Relaxed structures: MgZn3SSe3

Films of MgZn3SSe3 with (11-20) faces were cut to different thicknesses. Each has the bulk's composition, and bare surfaces. Indices refer to the conventional cell of the ordered crystal (P3m1). The in-plane lattice was held at the bulk's, and all atoms relaxed.

MgZn3SSe3 (P3m1), relaxed in HSE06:
{"group": "P3m1", "cell": {"a": 4.019, "c": 13.221}, "sites": [["Mg", "1a", 0, 0, 0.7527], ["S", "1c", "2/3", "1/3", 0.1907], ["Se", "1a", 0, 0, 0.4301], ["Se", "1a", 0, 0, 0.9481], ["Se", "1c", "2/3", "1/3", 0.6796], ["Zn", "1a", 0, 0, 0.2429], ["Zn", "1c", "2/3", "1/3", 0.0129], ["Zn", "1c", "2/3", "1/3", 0.4931]]}

The (11-20) surface of MgZn3SSe3 (P3m1), 4.0 Å film, relaxed in HSE06:
16
Lattice="13.2208 0 0 0 6.9612 0 0 0 14.9863" pbc="T T F"
Se 4.339 1.317 6.192
Se 0.875 5.746 6.312
Se 7.574 5.83 6.333
S 10.853 1.016 6.563
Zn 6.518 0.885 7.094
Mg 3.205 6.263 7.116
Zn 13.016 0.735 7.195
Zn 9.808 6.052 7.158
Zn 9.808 2.572 7.828
Zn 13.016 4.216 7.791
Mg 3.205 2.783 7.87
Zn 6.518 4.365 7.892
S 10.853 4.496 8.423
Se 0.875 2.265 8.674
Se 7.574 2.349 8.653
Se 4.339 4.798 8.794

The (11-20) surface of MgZn3SSe3 (P3m1), 4.0 Å film, relaxed in PBEsol:
16
Lattice="13.1305 0 0 0 6.8803 0 0 0 14.9863" pbc="T T F"
Se 4.33 1.324 6.153
Se 0.869 5.658 6.314
Se 7.524 5.777 6.336
S 10.779 0.973 6.561
Zn 6.469 0.895 7.102
Zn 12.92 0.706 7.206
Zn 9.736 5.955 7.178
Mg 3.179 6.235 7.164
Zn 9.736 2.515 7.808
Mg 3.179 2.794 7.822
Zn 12.92 4.146 7.78
Zn 6.469 4.335 7.884
S 10.779 4.413 8.425
Se 7.524 2.337 8.65
Se 0.869 2.218 8.672
Se 4.33 4.764 8.833

The (11-20) surface of MgZn3SSe3 (P3m1), 4.0 Å film, relaxed in r2SCAN:
16
Lattice="13.1743 0 0 0 6.922 0 0 0 14.9863" pbc="T T F"
Se 4.336 1.324 6.187
Se 0.865 5.705 6.318
Se 7.551 5.801 6.34
S 10.813 1.001 6.568
Zn 6.497 0.886 7.096
Mg 3.195 6.239 7.117
Zn 12.962 0.721 7.202
Zn 9.771 6.011 7.166
Zn 9.771 2.55 7.82
Zn 12.962 4.182 7.784
Mg 3.195 2.778 7.869
Zn 6.497 4.347 7.89
S 10.813 4.462 8.418
Se 7.551 2.34 8.646
Se 0.865 2.244 8.669
Se 4.336 4.785 8.8

The (11-20) surface of MgZn3SSe3 (P3m1), 6.0 Å film, relaxed in HSE06:
24
Lattice="13.2208 0 0 0 6.9612 0 0 0 16.9725" pbc="T T F"
Se 4.264 1.344 6.221
Se 0.707 5.654 6.324
Se 7.558 5.692 6.349
S 10.771 1.204 6.522
Mg 3.14 6.131 6.688
Zn 6.5 0.817 6.838
Zn 12.958 0.783 6.901
Zn 9.82 6.147 6.948
Se 0.855 2.284 8.486
Mg 3.515 2.311 8.486
Se 7.553 2.308 8.486
Zn 10.092 2.307 8.486
S 10.791 4.645 8.486
Zn 0 4.673 8.486
Zn 6.818 4.709 8.486
Se 4.286 4.753 8.486
Zn 9.82 6.147 10.025
Zn 6.5 0.817 10.135
Zn 12.958 0.783 10.072
Mg 3.14 6.131 10.285
S 10.771 1.204 10.451
Se 0.707 5.654 10.648
Se 7.558 5.692 10.623
Se 4.264 1.344 10.751

The (11-20) surface of MgZn3SSe3 (P3m1), 6.0 Å film, relaxed in PBEsol:
24
Lattice="13.1305 0 0 0 6.8803 0 0 0 16.9725" pbc="T T F"
Se 4.26 1.352 6.206
Se 0.673 5.565 6.331
Se 7.516 5.623 6.364
S 10.696 1.191 6.537
Mg 3.104 6.078 6.699
Zn 6.453 0.798 6.884
Zn 12.853 0.75 6.957
Zn 9.749 6.082 7.004
Se 0.856 2.26 8.486
Mg 3.52 2.277 8.486
Se 7.509 2.3 8.486
Zn 10.017 2.266 8.486
S 10.724 4.566 8.486
Zn 13.122 4.621 8.486
Se 4.281 4.715 8.486
Zn 6.779 4.678 8.486
Zn 12.853 0.75 10.015
Zn 9.749 6.082 9.969
Zn 6.453 0.798 10.088
Mg 3.104 6.078 10.274
S 10.696 1.191 10.436
Se 0.673 5.565 10.642
Se 7.516 5.623 10.609
Se 4.26 1.352 10.766

The (11-20) surface of MgZn3SSe3 (P3m1), 6.0 Å film, relaxed in r2SCAN:
24
Lattice="13.1743 0 0 0 6.922 0 0 0 16.9725" pbc="T T F"
Se 4.263 1.34 6.222
Se 0.692 5.617 6.332
Se 7.538 5.664 6.361
S 10.733 1.196 6.533
Mg 3.129 6.092 6.68
Zn 6.478 0.811 6.864
Zn 12.903 0.768 6.931
Zn 9.783 6.118 6.978
Se 0.851 2.276 8.486
Mg 3.506 2.299 8.486
Se 7.531 2.306 8.486
Zn 10.052 2.29 8.486
S 10.754 4.608 8.486
Zn 13.166 4.648 8.486
Se 4.279 4.732 8.486
Zn 6.794 4.692 8.486
Zn 12.903 0.768 10.041
Zn 9.783 6.118 9.994
Zn 6.478 0.811 10.109
Mg 3.129 6.092 10.293
S 10.733 1.196 10.44
Se 0.692 5.617 10.64
Se 7.538 5.664 10.611
Se 4.263 1.34 10.75

The (11-20) surface of MgZn3SSe3 (P3m1), 7.9 Å film, relaxed in HSE06:
32
Lattice="13.2208 0 0 0 6.9612 0 0 0 18.9588" pbc="T T F"
Se 4.269 1.303 6.129
Se 0.684 5.688 6.265
Se 7.558 5.723 6.318
S 10.754 1.163 6.562
Mg 3.098 6.154 6.749
Zn 6.472 0.81 6.899
Zn 12.928 0.765 7.005
Zn 9.778 6.139 7.074
Mg 3.433 2.338 8.29
Zn 13.175 4.64 8.344
Zn 10.059 2.323 8.434
Zn 6.759 4.674 8.36
Se 0.818 2.296 8.523
Se 7.544 2.316 8.5
S 10.784 4.626 8.528
Se 4.265 4.731 8.476
S 10.784 1.146 10.43
Se 0.818 5.776 10.436
Se 4.265 1.251 10.483
Se 7.544 5.797 10.459
Zn 10.059 5.804 10.525
Zn 6.759 1.194 10.599
Zn 13.175 1.159 10.615
Mg 3.433 5.819 10.669
Zn 9.778 2.658 11.885
Zn 12.928 4.245 11.953
Zn 6.472 4.291 12.06
Mg 3.098 2.674 12.209
S 10.754 4.644 12.397
Se 7.558 2.242 12.641
Se 0.684 2.207 12.694
Se 4.269 4.784 12.829

The (11-20) surface of MgZn3SSe3 (P3m1), 7.9 Å film, relaxed in PBEsol:
32
Lattice="13.1305 0 0 0 6.8803 0 0 0 18.9588" pbc="T T F"
Se 4.263 1.302 6.116
Se 0.648 5.601 6.284
Se 7.516 5.654 6.348
S 10.678 1.151 6.597
Mg 3.057 6.101 6.783
Zn 6.421 0.791 6.947
Zn 12.824 0.731 7.07
Zn 9.704 6.074 7.136
Mg 3.424 2.313 8.282
Zn 6.726 4.637 8.382
Zn 13.074 4.588 8.364
Se 0.81 2.269 8.539
Se 7.501 2.3 8.506
Zn 9.988 2.284 8.462
S 10.712 4.556 8.541
Se 4.263 4.691 8.488
S 10.712 1.116 10.418
Se 0.81 5.71 10.419
Se 4.263 1.25 10.47
Se 7.501 5.74 10.453
Zn 9.988 5.724 10.497
Zn 13.074 1.147 10.595
Zn 6.726 1.197 10.577
Mg 3.424 5.753 10.676
Zn 9.704 2.634 11.823
Zn 12.824 4.171 11.889
Zn 6.421 4.232 12.012
Mg 3.057 2.661 12.176
S 10.678 4.591 12.362
Se 7.516 2.214 12.611
Se 0.648 2.161 12.675
Se 4.263 4.742 12.843

The (11-20) surface of MgZn3SSe3 (P3m1), 7.9 Å film, relaxed in r2SCAN:
32
Lattice="13.1743 0 0 0 6.922 0 0 0 18.9588" pbc="T T F"
Se 4.268 1.3 6.133
Se 0.666 5.65 6.279
Se 7.538 5.693 6.338
S 10.716 1.157 6.584
Mg 3.087 6.114 6.738
Zn 6.45 0.803 6.923
Zn 12.874 0.749 7.039
Zn 9.741 6.109 7.105
Mg 3.424 2.325 8.293
Zn 10.02 2.306 8.448
Zn 13.121 4.615 8.355
Zn 6.738 4.656 8.371
Se 0.812 2.285 8.527
Se 7.521 2.309 8.502
S 10.746 4.594 8.533
Se 4.259 4.711 8.473
S 10.746 1.133 10.426
Se 0.812 5.746 10.431
Se 4.259 1.25 10.486
Se 7.521 5.77 10.456
Zn 10.02 5.767 10.511
Zn 6.738 1.195 10.588
Zn 13.121 1.154 10.603
Mg 3.424 5.786 10.666
Zn 9.741 2.648 11.853
Zn 12.874 4.21 11.92
Zn 6.45 4.264 12.036
Mg 3.087 2.653 12.221
S 10.716 4.618 12.375
Se 7.538 2.232 12.621
Se 0.666 2.189 12.679
Se 4.268 4.761 12.825

The (11-20) surface of MgZn3SSe3 (P3m1), 9.9 Å film, relaxed in HSE06:
40
Lattice="13.2208 0 0 0 6.9612 0 0 0 20.9451" pbc="T T F"
Se 4.256 1.309 6.103
Se 0.651 5.679 6.277
Se 7.551 5.71 6.324
S 10.723 1.176 6.596
Mg 3.081 6.149 6.658
Zn 6.459 0.804 6.856
Zn 12.903 0.768 6.971
Zn 9.762 6.142 7.082
Mg 3.429 2.319 8.291
Se 4.263 4.713 8.358
Zn 6.757 4.678 8.384
Zn 13.156 4.652 8.386
Se 0.815 2.314 8.453
Se 7.533 2.321 8.451
Zn 10.042 2.314 8.5
S 10.77 4.619 8.537
Se 4.243 1.22 10.473
Zn 6.72 1.17 10.473
S 10.781 1.16 10.473
Zn 13.161 1.169 10.473
Se 0.757 5.777 10.473
Mg 3.351 5.796 10.473
Se 7.561 5.793 10.473
Zn 10.07 5.807 10.473
Zn 10.042 2.314 12.445
S 10.77 4.619 12.408
Se 0.815 2.314 12.492
Se 7.533 2.321 12.494
Se 4.263 4.713 12.587
Zn 6.757 4.678 12.561
Zn 13.156 4.652 12.559
Mg 3.429 2.319 12.654
Zn 9.762 6.142 13.863
Zn 12.903 0.768 13.974
Zn 6.459 0.804 14.089
S 10.723 1.176 14.349
Mg 3.081 6.149 14.287
Se 7.551 5.71 14.621
Se 0.651 5.679 14.668
Se 4.256 1.309 14.842

The (11-20) surface of MgZn3SSe3 (P3m1), 9.9 Å film, relaxed in PBEsol:
40
Lattice="13.1305 0 0 0 6.8803 0 0 0 20.9451" pbc="T T F"
Se 4.252 1.313 6.101
Se 0.614 5.594 6.309
Se 7.511 5.642 6.363
S 10.645 1.163 6.642
Mg 3.043 6.097 6.69
Zn 6.408 0.784 6.919
Zn 12.798 0.736 7.051
Zn 9.688 6.077 7.162
Mg 3.419 2.29 8.296
Zn 6.725 4.637 8.412
Zn 13.051 4.598 8.413
Se 4.263 4.67 8.367
Se 0.806 2.289 8.481
Se 7.488 2.302 8.475
Zn 9.968 2.279 8.533
S 10.696 4.55 8.568
S 10.706 1.141 10.473
Se 4.237 1.212 10.473
Zn 6.683 1.159 10.473
Zn 13.059 1.154 10.473
Se 0.734 5.705 10.473
Mg 3.323 5.722 10.473
Se 7.524 5.73 10.473
Zn 10.005 5.74 10.473
Zn 9.968 2.279 12.412
S 10.696 4.55 12.377
Se 0.806 2.289 12.464
Se 7.488 2.302 12.47
Zn 6.725 4.637 12.533
Zn 13.051 4.598 12.532
Mg 3.419 2.29 12.649
Se 4.263 4.67 12.579
Zn 9.688 6.077 13.784
Zn 12.798 0.736 13.894
Zn 6.408 0.784 14.026
S 10.645 1.163 14.303
Mg 3.043 6.097 14.255
Se 0.614 5.594 14.636
Se 7.511 5.642 14.582
Se 4.252 1.313 14.844

The (11-20) surface of MgZn3SSe3 (P3m1), 9.9 Å film, relaxed in r2SCAN:
40
Lattice="13.1743 0 0 0 6.922 0 0 0 20.9451" pbc="T T F"
Se 4.257 1.304 6.109
Se 0.634 5.642 6.298
Se 7.534 5.68 6.348
S 10.685 1.169 6.624
Mg 3.071 6.108 6.653
Zn 6.438 0.796 6.888
Zn 12.849 0.753 7.014
Zn 9.726 6.112 7.123
Mg 3.42 2.306 8.294
Zn 13.1 4.627 8.401
Se 4.258 4.692 8.361
Zn 6.736 4.657 8.397
Se 0.808 2.303 8.467
Se 7.51 2.313 8.463
Zn 10.002 2.299 8.517
S 10.731 4.587 8.553
Se 4.237 1.219 10.473
Zn 6.697 1.166 10.473
S 10.741 1.151 10.473
Zn 13.107 1.162 10.473
Se 0.747 5.744 10.473
Mg 3.338 5.763 10.473
Se 7.537 5.763 10.473
Zn 10.031 5.775 10.473
Zn 10.002 2.299 12.428
S 10.731 4.587 12.392
Se 0.808 2.303 12.478
Se 7.51 2.313 12.482
Zn 13.1 4.627 12.544
Zn 6.736 4.657 12.548
Se 4.258 4.692 12.584
Mg 3.42 2.306 12.652
Zn 9.726 6.112 13.822
Zn 12.849 0.753 13.932
Zn 6.438 0.796 14.057
S 10.685 1.169 14.321
Mg 3.071 6.108 14.292
Se 0.634 5.642 14.647
Se 7.534 5.68 14.597
Se 4.257 1.304 14.836
